Relaxed structures: Al2AsSb

In Al2AsSb, one As atom in 8 was replaced by Ge or Te. All runs used one cell of 32 atoms, in which the atoms and the lattice relaxed.

Ge substituting for As in Al2AsSb (P-4m2), 1 in 8, relaxed in PBEsol (Quantum ESPRESSO):
{"group": "I-42m", "cell": {"a": 11.823, "c": 11.874}, "sites": [["Al", "8i", 0.1243, 0.1243, 0.1128], ["Al", "8i", 0.1243, 0.1243, 0.6162], ["Al", "16j", 0.1248, 0.3746, 0.8849], ["As", "2b", 0, 0, 0.5], ["As", "4c", 0, 0.5, 0], ["As", "8i", 0.2489, 0.2489, 0.5007], ["Ge", "2a", 0, 0, 0], ["Sb", "16j", 0.001, 0.2501, 0.2498]]}
